Relaxed structures: Ba2HfZrO6

In Ba2HfZrO6, a fraction x of the Ba atoms was replaced by Sr. Every composition used one cell of 10 atoms with 2 of these sites, and the atoms and the lattice relaxed.

BaSrHfZrO6 (F-43m), unstable to distortion according to a learned potential, relaxed in LDA (SIESTA):
{"group": "F-43m", "cell": {"a": 8.225}, "sites": [["Ba", "4b", 0, 0, 0.5], ["Hf", "4c", 0.25, 0.25, 0.25], ["O", "24g", 0.0012, 0.25, 0.25], ["Sr", "4a", 0, 0, 0], ["Zr", "4d", 0.25, 0.25, 0.75]]}
